Crystal record: V6BC3 (Amm2)

V6BC3 was built from Nb3B2 (P4/mbm) by replacing 75% of the B by C in an ordered pattern, then replacing Nb by V.

Structure relaxed by r2SCAN in our DFT code. Relaxed separately: the machine-learned potential PET-OMAD-S.

Computing times, on virtual CPUs of a shared Intel Xeon (Granite Rapids) server
Method | k-points | One run
r2SCAN (our DFT code) | 10×5×5 | 91 s on 1 CPU
r2SCAN (VASP) | 10×5×5 | not given
r2SCAN+SOC (our DFT code) | 10×5×5 | 13 min on 1 CPU
PET-OMAD-S | n/a | under 1 s on 1 CPU
One run is the wall time to compute the 10-atom cell from scratch, at fixed geometry with those k-points, plus any analysis of its bands, orbitals and charges, which differs between methods.

The formation energy's elemental references include diamond-cubic C. The density of states is a broadened average over interpolated bands, and can be 20% or more from the value at the Fermi level itself.

data_V6BC3
_symmetry_space_group_name_H-M 'Amm2'
_symmetry_Int_Tables_number 38
_cell_length_a 2.974
_cell_length_b 8.029
_cell_length_c 7.758
_cell_angle_alpha 90
_cell_angle_beta 90
_cell_angle_gamma 90
loop_
_atom_site_label
_atom_site_fract_x
_atom_site_fract_y
_atom_site_fract_z
C1 0 0.3653 0.4996
C2 0 0 0.385
B1 0 0 0.6143
V1 0 0.2476 0.2499
V2 0.5 0.1739 0.4977
V3 0.5 0 0.1694
V4 0.5 0 0.8369

At 0 K, PET-OMAD-S finds no imaginary vibration in a supercell of 20 atoms.

Property | Method and value
Formation energy (eV/atom) | r2SCAN gives −0.570, PET-OMAD-S gives −0.600
Volume per atom (Å³) | r2SCAN gives 9.26, PET-OMAD-S gives 9.04
Bulk modulus (GPa) | PET-OMAD-S gives 292
Density of states at E_F (states/eV per atom) | r2SCAN gives 0.48

It has no band gap in r2SCAN, and the states at the Fermi level are mainly V d.